Ti2PtNi2 (P4/mbm)

The starting structure is a calculated one from the Alexandria database (agm003023404).

Our DFT code relaxed the cell in r2SCAN, with our DFT code's soft PAW datasets, plane waves to 500 eV, Gaussian smearing of 0.1 eV. That geometry also served for the hybrid HSE06 (our DFT code). A copy was also relaxed with PBEsol (our DFT code).

Computing times, on virtual CPUs of a shared AMD EPYC server
Method | k-points | One run
r2SCAN (our DFT code) | 5×5×11 | 52 s on 1 CPU
r2SCAN (VASP) | 5×5×11 | not given
PBEsol (our DFT code) | 5×5×11 | 31 s on 1 CPU
r2SCAN (our DFT code, second run) | 5×5×11 | 36 s on 1 CPU
HSE06 (our DFT code) | 5×5×10 | 90 s on 8 CPUs
HISS (our DFT code) | 5×5×10 | 1.7 min on 8 CPUs
One run is the wall time to compute the 10-atom cell from scratch, at fixed geometry with those k-points, plus any analysis of its bands, orbitals and charges, which differs between methods.

The properties listed below are for a state with no moment on Ni. HSE06 tends to make a metal's bands too wide and its moments too large, so a GGA is often nearer to measurement. The density of states is a broadened average over interpolated bands, and can be 20% or more from the value at the Fermi level itself.

data_Ti2PtNi2
_symmetry_space_group_name_H-M 'P4/mbm'
_symmetry_Int_Tables_number 127
_cell_length_a 6.763
_cell_length_b 6.763
_cell_length_c 2.926
_cell_angle_alpha 90
_cell_angle_beta 90
_cell_angle_gamma 90
loop_
_atom_site_label
_atom_site_fract_x
_atom_site_fract_y
_atom_site_fract_z
Ti1 0.3246 0.1754 0
Ni1 0.1253 0.3747 0.5
Pt1 0 0 0.5

Property | Method and value
Formation energy (eV/atom) | r2SCAN gives −0.668, PBEsol gives −0.663
Volume per atom (Å³) | r2SCAN gives 13.38, PBEsol gives 13.18
Bulk modulus (GPa) | PBEsol gives 205
Density of states at E_F (states/eV per atom) | r2SCAN gives 0.58, HSE06 gives 0.33, PBEsol gives 0.61
Shear modulus (GPa) | PBEsol gives 90
Debye temperature from elasticity (K) | PBEsol gives 416

It has no band gap in r2SCAN, and the states at the Fermi level are mainly Ti d and Ni d. It has none in HSE06 or HISS either. The force field EAM has no result, as it relaxes the parent to another structure.

At 0 K, PBEsol finds no imaginary vibration at the zone centre, though the machine-learned potential PET-OMat-S finds it unstable, with imaginary vibration in a supercell of 20 atoms (down to 66i cm⁻¹).